B6AlInSb6As2 (Fmm2)

B6AlInSb6As2 was derived from Ga3AlP3As (Pmm2; itself made from GaP by substitution) by replacing Ga by B, then replacing P by Sb, then replacing 50% of the Al by In in an ordered pattern.

How was it computed?
The geometry is from r2SCAN (VASP, 520 eV cutoff) under symmetry constraints. Values from PBEsol (VASP) and the machine-learned potential MACE-MPA-0 follow a separate relaxation.

Computing times, on virtual CPUs of a shared Intel Xeon server
Method | k-points | One run
r2SCAN (VASP) | 6×6×6 | 3.8 min on 6 CPUs
PBEsol (VASP) | 6×6×6 | 3 min on 4 CPUs
LAK (VASP) | 6×6×6 | 10 min on 2 CPUs
HSE06 (VASP) | 6×6×6 | 68 min on 16 CPUs
MACE-MPA-0 | n/a | under 1 s on 1 CPU
One run is the wall time to compute the 16-atom cell from scratch, at fixed geometry with those k-points, plus any analysis of its bands, orbitals and charges, which differs between methods. HSE06 (VASP) takes its exact exchange from every second k-point along each axis.

The density of states is a broadened average over interpolated bands, and can be 20% or more from the value at the Fermi level itself.

Where are the atoms?
The crystal is orthorhombic (Fmm2). Its primitive cell in POSCAR format:
B6AlInSb6As2
1.0
-3.8113 3.7854 0
3.8113 3.7854 0
0 -3.7854 -11.0728
In Al Sb B As
1 1 6 6 2
Direct
0.868 0.368 0.736
0.3672 0.8672 0.7345
0.438 0.938 0.3714
0.9334 0.4334 0.3714
0.6923 0.1923 0.9041
0.2118 0.7118 0.9041
0.8209 0.8165 0.1373
0.3165 0.3209 0.1373
0.01 0.01 0.0199
0.51 0.51 0.0199
0.6261 0.1261 0.2522
0.128 0.628 0.2561
0.744 0.744 0.488
0.244 0.244 0.488
0.0547 0.0352 0.5899
0.5352 0.5547 0.5899

What does the calculation predict?
Formation energy (eV/atom): r2SCAN gives 0.259, PBEsol gives 0.329, MACE-MPA-0 gives 0.253
Volume per atom (Å³): r2SCAN gives 19.97, PBEsol gives 19.67, MACE-MPA-0 gives 20.09
Bulk modulus (GPa): MACE-MPA-0 gives 96
Density of states within 0.4 eV of E_F (states/eV per atom): r2SCAN gives 0.09, PBEsol gives 0.15

It has no band gap in r2SCAN.

What is known of its stability?
At 0 K, MACE-MPA-0 finds no imaginary vibration in a supercell of 64 atoms. In r2SCAN it is unstable against its elements.